Crystal record: Zn2AlGaP2O2 (Pc)

This crystal was modelled from ZnGaNO (Pca21) by replacing N by P, then replacing 50% of the Ga by Al in an ordered pattern.

The geometry is from r2SCAN (our DFT code, 500 eV cutoff) under symmetry constraints. Single-point runs followed with the hybrid HSE06 (our DFT code). Values from PBEsol (our DFT code) and the machine-learned potential MACE-MPA-0 follow a separate relaxation.

Computing times, on virtual CPUs of a shared Intel Xeon server
Method | k-points | One run
r2SCAN (our DFT code) | 4×4×4 | 2.4 min on 2 CPUs
PBEsol (our DFT code) | 4×4×4 | 2.2 min on 1 CPU
r2SCAN (our DFT code, second run) | 4×4×4 | 3.7 min on 1 CPU
HSE06 (our DFT code) | 2×2×2 | 2.8 min on 1 CPU
r2SCAN0 (VASP) | 2×2×2 | not given
MACE-MPA-0 | n/a | 1.3 s on 1 CPU
One run is the wall time to compute the 16-atom cell from scratch, at fixed geometry with those k-points, plus any analysis of its bands, orbitals and charges, which differs between methods.

The formation energy's elemental references include orthorhombic P.

Property | r2SCAN | HSE06 | PBEsol | MACE-MPA-0
Band gap (eV) | 1.58 | 2.13 | 1.08 | n/a
Formation energy (eV/atom) | −1.102 | n/a | −0.965 | −1.044
Volume per atom (Å³) | 15.58 | n/a | 15.44 | 15.83
Mean static permittivity | 12.0 | n/a | n/a | n/a
Bulk modulus (GPa) | n/a | n/a | 98 | 97
Harmonic-mean electron mass (m_e) | 0.216 | n/a | 0.177 | n/a

In r2SCAN the gap is indirect. r2SCAN0 typically makes a semiconductor's gap 0.7 eV too wide. The hybrid r2SCAN0 in the program VASP disagrees on the band gap, giving 3.08 eV.

At 0 K, r2SCAN finds no imaginary vibration at the zone centre.

Monoclinic, Pc (No. 7), with a = 5.855 Å, b = 6.992 Å, c = 6.089 Å, β = 90.0°
P 2a (0.638, 0.645, 0.079), 2a (0.132, 0.645, 0.422)
O 2a (0.609, 0.109, 0.086), 2a (0.108, 0.116, 0.419)
Zn 2a (0.962, 0.105, 0.105), 2a (0.467, 0.104, 0.394)
Al 2a (0.034, 0.661, 0.051)
Ga 2a (0.525, 0.652, 0.444)

Al has 1 O at 1.80 and 3 P at 2.33 to 2.35 Å; Zn has 3 O at 2.06 to 2.11 and 1 P at 2.30 to 2.31 Å; Ga has 1 O at 1.94 and 3 P at 2.31 to 2.33 Å.